Relaxed structures: In7N6As

In In7N6As, one N atom in 12 (site 3 of 6) was replaced by O or S. All runs used one cell of 28 atoms, in which the atoms and the lattice relaxed.

In7N6As (P1), relaxed in HSE06:
28
Lattice="0 -7.2012 0.0012 7.9056 1.8003 0.0234 -3.3041 -3.602 8.2899" pbc="T T T"
N 3.96 -3.601 0.872
N 3.96 0 0.872
In 2.758 -5.401 1.137
In 2.758 -1.8 1.136
As -0.777 -7.203 2.071
As -0.777 -3.603 2.07
In 5.372 -3.602 2.486
In 5.372 -0.002 2.486
N 2.271 -5.401 3.301
N 2.271 -1.8 3.3
In 1.133 -7.201 3.766
In 1.133 -3.601 3.765
N 4.972 -7.202 4.604
N 4.972 -3.602 4.604
In 3.782 -5.402 4.858
In 3.782 -1.801 4.857
N 0.125 -7.202 5.676
N 0.125 -3.601 5.675
In -1.107 -9.002 5.82
In -1.107 -5.402 5.819
N 2.869 -5.402 6.822
N 2.869 -1.801 6.821
In 1.677 -7.202 7.217
In 1.677 -3.602 7.217
N -2.001 -9.002 7.802
N -2.001 -5.401 7.801
In 4.698 -5.401 7.991
In 4.698 -1.801 7.99

O substituting for N (site 3 of 6) in In7N6As (P1), 1 in 12, relaxed in r2SCAN:
28
Lattice="0.0002 -7.3187 0.0022 7.8829 1.8294 0.0274 -3.29 -3.6618 8.3021" pbc="T T T"
N 3.937 -3.658 0.884
N 3.943 -0.003 0.875
In 2.76 -1.826 1.149
In 2.757 -5.495 1.162
As -0.806 -3.663 2.046
As -0.788 -7.315 2.089
In 5.39 -3.662 2.49
In 5.397 0.003 2.483
N 2.258 -5.49 3.33
N 2.258 -1.832 3.305
In 1.123 -3.656 3.74
In 1.131 -7.325 3.766
N 4.95 -7.323 4.625
N 4.95 -3.656 4.629
In 3.818 -5.489 4.818
In 3.775 -1.831 4.857
N 0.128 -7.314 5.693
N 0.127 -3.667 5.672
In -1.099 -9.152 5.823
In -1.096 -5.489 5.828
O 2.86 -5.492 6.829
N 2.863 -1.831 6.836
In 1.636 -7.375 7.247
In 1.635 -3.608 7.233
N -1.989 -9.157 7.814
N -1.994 -5.487 7.812
In -3.131 -7.322 8.001
In 4.692 -1.833 8.031

O substituting for N (site 3 of 6) in In7N6As (P1), 1 in 12, relaxed in PBEsol:
28
Lattice="0.0005 -7.2659 0.0026 7.8968 1.8159 0.0181 -3.3052 -3.6357 8.2829" pbc="T T T"
N 3.943 -3.632 0.877
N 3.95 -0.004 0.868
In 2.759 -1.813 1.143
In 2.757 -5.456 1.156
As -0.8 -3.637 2.041
As -0.784 -7.261 2.084
In 5.385 -3.635 2.479
In 5.394 0.002 2.471
N 2.259 -5.451 3.317
N 2.258 -1.819 3.291
In 1.123 -3.63 3.737
In 1.132 -7.273 3.763
N 4.96 -7.273 4.606
N 4.96 -3.628 4.611
In 3.82 -5.45 4.801
In 3.774 -1.818 4.839
N 0.121 -7.262 5.679
N 0.121 -3.64 5.657
In -1.107 -9.086 5.808
In -1.104 -5.449 5.813
O 2.854 -5.453 6.807
N 2.86 -1.818 6.813
In 1.631 -7.321 7.227
In 1.63 -3.584 7.212
N -1.999 -9.094 7.794
N -2.005 -5.445 7.791
In -3.147 -7.27 7.974
In 4.689 -1.82 7.996

O substituting for N (site 3 of 6) in In7N6As (P1), 1 in 12, relaxed in HSE06:
28
Lattice="0.0002 -7.2948 0.0024 7.8764 1.8235 0.0248 -3.2899 -3.6501 8.283" pbc="T T T"
N 3.937 -3.647 0.879
N 3.944 -0.003 0.87
In 2.761 -1.82 1.147
In 2.757 -5.477 1.16
As -0.805 -3.651 2.042
As -0.789 -7.291 2.083
In 5.384 -3.65 2.482
In 5.391 0.002 2.475
N 2.252 -5.472 3.323
N 2.252 -1.826 3.299
In 1.119 -3.644 3.733
In 1.127 -7.302 3.758
N 4.943 -7.299 4.61
N 4.944 -3.644 4.614
In 3.813 -5.471 4.8
In 3.769 -1.825 4.842
N 0.124 -7.291 5.679
N 0.123 -3.655 5.659
In -1.105 -9.122 5.811
In -1.1 -5.471 5.816
O 2.863 -5.474 6.81
N 2.861 -1.825 6.817
In 1.631 -7.354 7.227
In 1.63 -3.593 7.213
N -1.989 -9.127 7.799
N -1.994 -5.469 7.797
In -3.128 -7.298 7.985
In 4.686 -1.827 8.009

S substituting for N (site 3 of 6) in In7N6As (P1), 1 in 12, relaxed in r2SCAN:
28
Lattice="-0.0017 -7.4084 0.0032 7.9879 1.8539 0.0192 -3.3433 -3.7086 8.3812" pbc="T T T"
N 3.936 -3.725 0.939
N 3.987 0.019 0.945
In 2.769 -5.587 1.232
In 2.823 -1.824 1.205
As -0.797 -7.395 2.088
As -0.734 -3.72 2.1
In 5.509 -3.67 2.449
In 5.55 -0.031 2.45
N 2.237 -5.566 3.363
N 2.259 -1.846 3.362
In 1.115 -7.42 3.821
In 1.15 -3.696 3.835
N 5.017 -7.447 4.581
In 3.981 -5.552 4.624
N 5.043 -3.665 4.599
In 3.811 -1.855 4.885
N 0.031 -7.435 5.721
N 0.064 -3.684 5.723
In -1.192 -9.28 5.842
In -1.133 -5.543 5.875
S 2.876 -5.565 6.906
N 2.875 -1.851 6.886
In 1.465 -7.641 7.339
In 1.487 -3.48 7.341
N -1.971 -9.314 7.897
N -1.96 -5.508 7.905
In 4.739 -1.856 8.082
In -2.936 -7.408 8.206

S substituting for N (site 3 of 6) in In7N6As (P1), 1 in 12, relaxed in PBEsol:
28
Lattice="-0.0019 -7.3802 0.0028 7.9702 1.8471 0.0165 -3.3388 -3.6942 8.3528" pbc="T T T"
N 3.922 -3.71 0.934
N 3.977 0.019 0.941
In 2.759 -5.566 1.225
In 2.812 -1.816 1.199
As -0.796 -7.362 2.086
As -0.73 -3.71 2.091
In 5.487 -3.654 2.44
In 5.538 -0.031 2.439
N 2.231 -5.544 3.349
N 2.252 -1.839 3.347
In 1.114 -7.392 3.809
In 1.148 -3.682 3.821
N 5.007 -7.421 4.565
In 3.973 -5.531 4.607
N 5.032 -3.648 4.585
In 3.8 -1.847 4.867
N 0.03 -7.405 5.702
N 0.065 -3.67 5.703
In -1.187 -9.245 5.82
In -1.13 -5.521 5.853
S 2.865 -5.544 6.879
N 2.866 -1.843 6.862
In 1.461 -7.609 7.316
In 1.485 -3.469 7.317
N -1.971 -9.282 7.866
N -1.961 -5.484 7.874
In 4.723 -1.848 8.054
In -2.935 -7.379 8.17

S substituting for N (site 3 of 6) in In7N6As (P1), 1 in 12, relaxed in HSE06:
28
Lattice="-0.0016 -7.3848 0.0033 7.9788 1.8479 0.017 -3.3416 -3.697 8.3606" pbc="T T T"
N 3.937 -3.713 0.932
N 3.986 0.019 0.937
In 2.77 -5.568 1.228
In 2.822 -1.819 1.202
As -0.798 -7.372 2.083
As -0.737 -3.707 2.094
In 5.5 -3.66 2.443
In 5.539 -0.03 2.443
N 2.234 -5.548 3.353
N 2.254 -1.841 3.356
In 1.112 -7.397 3.811
In 1.145 -3.685 3.824
N 5.01 -7.421 4.568
In 3.972 -5.535 4.61
N 5.034 -3.656 4.585
In 3.805 -1.848 4.87
N 0.031 -7.411 5.707
N 0.063 -3.672 5.708
In -1.193 -9.251 5.83
In -1.136 -5.525 5.863
S 2.874 -5.547 6.887
N 2.871 -1.846 6.868
In 1.464 -7.615 7.317
In 1.486 -3.47 7.318
N -1.972 -9.283 7.88
N -1.961 -5.494 7.888
In 4.733 -1.851 8.061
In -2.936 -7.384 8.186
